Relaxed structures: MgCdSSe

Hydrostatic pressure was applied to MgCdSSe. The atoms and the lattice relaxed at each pressure.

MgCdSSe (P3m1), relaxed in HSE06 (VASP):
{"group": "P3m1", "cell": {"a": 4.18, "c": 6.812}, "sites": [["Cd", "1b", "1/3", "2/3", 0.4711], ["Mg", "1a", 0, 0, 0.9992], ["S", "1b", "1/3", "2/3", 0.0965], ["Se", "1a", 0, 0, 0.62]]}

MgCdSSe (P3m1), relaxed in TPSSh (VASP):
{"group": "P3m1", "cell": {"a": 4.197, "c": 6.828}, "sites": [["Cd", "1b", "1/3", "2/3", 0.4711], ["Mg", "1a", 0, 0, 0.9999], ["S", "1b", "1/3", "2/3", 0.0958], ["Se", "1a", 0, 0, 0.62]]}

MgCdSSe (P3m1), at 2 GPa, relaxed in r2SCAN (VASP):
{"group": "P3m1", "cell": {"a": 4.125, "c": 6.742}, "sites": [["Cd", "1b", "1/3", "2/3", 0.4694], ["Mg", "1a", 0, 0, 0], ["S", "1b", "1/3", "2/3", 0.0952], ["Se", "1a", 0, 0, 0.6222]]}

MgCdSSe (P3m1), at 2 GPa, relaxed in PBEsol (VASP):
{"group": "P3m1", "cell": {"a": 4.116, "c": 6.675}, "sites": [["Cd", "1b", "1/3", "2/3", 0.4697], ["Mg", "1a", 0, 0, 0.0021], ["S", "1b", "1/3", "2/3", 0.095], ["Se", "1a", 0, 0, 0.62]]}

MgCdSSe (P3m1), at 2 GPa, relaxed in HSE06 (VASP):
{"group": "P3m1", "cell": {"a": 4.132, "c": 6.735}, "sites": [["Cd", "1b", "1/3", "2/3", 0.4701], ["Mg", "1a", 0, 0, 0], ["S", "1b", "1/3", "2/3", 0.0954], ["Se", "1a", 0, 0, 0.6213]]}

MgCdSSe (P3m1), at 2 GPa, relaxed in TPSSh (VASP):
{"group": "P3m1", "cell": {"a": 4.147, "c": 6.746}, "sites": [["Cd", "1b", "1/3", "2/3", 0.4702], ["Mg", "1a", 0, 0, 0.0008], ["S", "1b", "1/3", "2/3", 0.0946], ["Se", "1a", 0, 0, 0.6212]]}

MgCdSSe (P3m1), at 2 GPa, relaxed in LDA (SIESTA):
{"group": "P3m1", "cell": {"a": 4.083, "c": 6.607}, "sites": [["Cd", "1b", "1/3", "2/3", 0.4698], ["Mg", "1a", 0, 0, 0.002], ["S", "1b", "1/3", "2/3", 0.0961], ["Se", "1a", 0, 0, 0.6189]]}

MgCdSSe (P3m1), at 4 GPa, relaxed in r2SCAN (VASP):
{"group": "P3m1", "cell": {"a": 4.083, "c": 6.677}, "sites": [["Cd", "1b", "1/3", "2/3", 0.4685], ["Mg", "1a", 0, 0, 0.0008], ["S", "1b", "1/3", "2/3", 0.0942], ["Se", "1a", 0, 0, 0.6233]]}

MgCdSSe (P3m1), at 4 GPa, relaxed in PBEsol (VASP):
{"group": "P3m1", "cell": {"a": 4.076, "c": 6.601}, "sites": [["Cd", "1b", "1/3", "2/3", 0.4689], ["Mg", "1a", 0, 0, 0.0033], ["S", "1b", "1/3", "2/3", 0.0935], ["Se", "1a", 0, 0, 0.6211]]}

MgCdSSe (P3m1), at 4 GPa, relaxed in LDA (GPAW):
{"group": "P3m1", "cell": {"a": 4.031, "c": 6.528}, "sites": [["Cd", "1b", "1/3", "2/3", 0.4692], ["Mg", "1a", 0, 0, 0.0028], ["S", "1b", "1/3", "2/3", 0.0945], ["Se", "1a", 0, 0, 0.6203]]}

MgCdSSe (P3m1), at 4 GPa, relaxed in HSE06 (VASP):
{"group": "P3m1", "cell": {"a": 4.09, "c": 6.667}, "sites": [["Cd", "1b", "1/3", "2/3", 0.4693], ["Mg", "1a", 0, 0, 0.0009], ["S", "1b", "1/3", "2/3", 0.0943], ["Se", "1a", 0, 0, 0.6224]]}

MgCdSSe (P3m1), at 4 GPa, relaxed in TPSSh (VASP):
{"group": "P3m1", "cell": {"a": 4.104, "c": 6.674}, "sites": [["Cd", "1b", "1/3", "2/3", 0.4692], ["Mg", "1a", 0, 0, 0.0018], ["S", "1b", "1/3", "2/3", 0.0933], ["Se", "1a", 0, 0, 0.6224]]}

MgCdSSe (P3m1), at 8 GPa, relaxed in r2SCAN (VASP):
{"group": "P3m1", "cell": {"a": 4.013, "c": 6.568}, "sites": [["Cd", "1b", "1/3", "2/3", 0.4668], ["Mg", "1a", 0, 0, 0.0023], ["S", "1b", "1/3", "2/3", 0.0924], ["Se", "1a", 0, 0, 0.6254]]}

MgCdSSe (P3m1), at 8 GPa, relaxed in PBEsol (VASP):
{"group": "P3m1", "cell": {"a": 4.015, "c": 6.458}, "sites": [["Cd", "1b", "1/3", "2/3", 0.4678], ["Mg", "1a", 0, 0, 0.0066], ["S", "1b", "1/3", "2/3", 0.0897], ["Se", "1a", 0, 0, 0.6227]]}

MgCdSSe (P3m1), at 8 GPa, relaxed in HSE06 (VASP):
{"group": "P3m1", "cell": {"a": 4.021, "c": 6.549}, "sites": [["Cd", "1b", "1/3", "2/3", 0.4677], ["Mg", "1a", 0, 0, 0.0028], ["S", "1b", "1/3", "2/3", 0.092], ["Se", "1a", 0, 0, 0.6243]]}

MgCdSSe (P3m1), at 8 GPa, relaxed in TPSSh (VASP):
{"group": "P3m1", "cell": {"a": 4.033, "c": 6.549}, "sites": [["Cd", "1b", "1/3", "2/3", 0.4676], ["Mg", "1a", 0, 0, 0.004], ["S", "1b", "1/3", "2/3", 0.0907], ["Se", "1a", 0, 0, 0.6244]]}

MgCdSSe (P3m1), at 8 GPa, relaxed in LDA (SIESTA):
{"group": "P3m1", "cell": {"a": 4.009, "c": 6.331}, "sites": [["Cd", "1b", "1/3", "2/3", 0.4687], ["Mg", "1a", 0, 0, 0.0112], ["S", "1b", "1/3", "2/3", 0.0862], ["Se", "1a", 0, 0, 0.6208]]}
